Crystal record: Na4CoPd (Fmmm)

The starting structure is that of Na4AuTl (Fmmm), with Au replaced by Co, and Tl replaced by Pd.

Method
VASP relaxed the atoms and the lattice in PBE, with PBE PAW potentials (Na_pv, Co, Pd), a 520 eV cutoff, Gaussian smearing of 0.1 eV and 6×6×6 k-points along the computed cell's own vectors. The spins are collinear and spin–orbit coupling is left out, so no moment has an orbital part. An atom's moment is the part within a sphere round it, so the atoms' moments needn't add up to the cell's. In a test, such moments on V to Ni lay typically 0.2 to 0.4 μB from measured ordered moments. In a test, a search of spin orders like the one below ended with antiparallel spins for three in four known antiferromagnets, and with parallel ones for seven in eight ferromagnets.

Computing times, on virtual CPUs of a shared server
Method | k-points | Work | Runs | Total CPU time
PBE (VASP) | 6×6×6 | 1 cell of 12 atoms, relaxed | 15 | 13 h
A total includes any relaxation, mostly from another method's geometry, and further runs for band edges, spin states, other properties or references, whose cells and meshes can differ.

A machine-learned potential finds that the relaxed structure, once disturbed, distorts and gains about 10 meV per atom or more. The atoms moved far, or the cell changed much in shape, as it relaxed. So its bonds may not be those of the starting structure. The PBE formation energy is against the pure elements, each relaxed by the same method, and has no fitted corrections. In a test on known compounds, such values lay typically 0.05 eV per atom from measured enthalpies, and over 0.18 in one case of ten.

Results
Property | Method and value
Net spin moment of the 12-atom cell | PBE gives 3.24 μB
Formation energy | PBE gives 0.256 eV/atom
Volume | PBE gives 22.83 Å³ per atom

In PBE the state given has parallel spins, and no gap or one of under 0.1 eV. Its spins started with sizes of 2.5 μB on Co. The crystal was first relaxed from a start with parallel spins, and two other patterns of signs were then tried at that geometry. The first state is the one given. The nearest other had antiparallel spins that cancel, and lay within 1 meV per atom of Co of it, above or below. So small a difference leaves the true order open. The relaxation kept the symmetry of the atoms and their starting spins. Any distortions of under 0.02 Å were then averaged out.

As the formation energy is positive, the crystal is unstable against its elements in this method.

Structure
The crystal is orthorhombic (Fmmm). Its 12-atom cell in JSON:
{"lattice_angstrom": [[4.4724, 0.0, 0.0], [-2.2362, -5.2683, 0.0], [-2.2362, 0.0, -11.6261]], "species": ["Na", "Na", "Na", "Na", "Na", "Na", "Na", "Na", "Co", "Co", "Pd", "Pd"], "fractional": [[0.7987, 0.0, 0.5973], [0.3569, 0.7138, 0.0], [0.5197, 0.3021, 0.7373], [0.4803, 0.6979, 0.2627], [0.7824, 0.3021, 0.2627], [0.2176, 0.6979, 0.7373], [0.2013, 0.0, 0.4027], [0.6431, 0.2862, 0.0], [0.75, 0.5, 0.5], [0.25, 0.5, 0.5], [0.9391, 0.0, 0.8782], [0.0609, 0.0, 0.1218]]}

Spin moments in μB, in the same order of atoms:
PBE: −0.01 0.00 −0.01 −0.01 −0.01 −0.01 −0.01 0.00 1.75 1.75 −0.01 −0.01